Relaxed structures: Ni2PAs

One point defect at a time was put into Ni2PAs: P vacancy; Ni interstitial. The perfect cell has 36 atoms. Its lattice was held, and the atoms relaxed.

Ni2PAs (P3m1), relaxed in PBEsol (VASP):
{"group": "P3m1", "cell": {"a": 3.497, "c": 4.913}, "sites": [["As", "1a", 0, 0, 0.0002], ["Ni", "1c", "2/3", "1/3", 0.2588], ["Ni", "1c", "2/3", "1/3", 0.7414], ["P", "1b", "1/3", "2/3", 0.4996]]}

A neutral P vacancy in Ni2PAs (P3m1), 36-atom cell, relaxed in PBEsol (VASP):
{"group": "R3m", "cell": {"a": 10.49, "c": 14.738}, "sites": [["As", "9b", 0.1069, 0.2139, 0.2049], ["As", "9b", 0.1071, 0.2142, 0.9156], ["As", "9b", 0.1076, 0.5538, 0.2139], ["Ni", "9b", 0.1867, 0.0934, 0.8037], ["Ni", "9b", 0.1985, 0.0992, 0.3051], ["Ni", "9b", 0.2007, 0.4013, 0.8094], ["Ni", "9b", 0.2101, 0.4202, 0.6458], ["Ni", "9b", 0.2148, 0.4297, 0.3048], ["Ni", "9b", 0.2217, 0.4433, 0.1317], ["P", "3a", 0, 0, 0.3957], ["P", "3a", 0, 0, 0.7001], ["P", "18c", 0.0075, 0.3363, 0.3907]]}

A neutral Ni interstitial in Ni2PAs (P3m1), 36-atom cell, relaxed in PBEsol (VASP):
{"group": "R3m", "cell": {"a": 10.49, "c": 14.738}, "sites": [["As", "9b", 0.0871, 0.5436, 0.5432], ["As", "9b", 0.1084, 0.5542, 0.8977], ["As", "9b", 0.1087, 0.2174, 0.5564], ["Ni", "3a", 0, 0, 0.8888], ["Ni", "9b", 0.1837, 0.0918, 0.1347], ["Ni", "9b", 0.2134, 0.4268, 0.6441], ["Ni", "9b", 0.2167, 0.4334, 0.4695], ["Ni", "9b", 0.2183, 0.4366, 0.9781], ["Ni", "9b", 0.2189, 0.1094, 0.4722], ["Ni", "9b", 0.2198, 0.1099, 0.6444], ["P", "3a", 0, 0, 0.0361], ["P", "3a", 0, 0, 0.384], ["P", "3a", 0, 0, 0.7197], ["P", "18c", 0.001, 0.3296, 0.061]]}
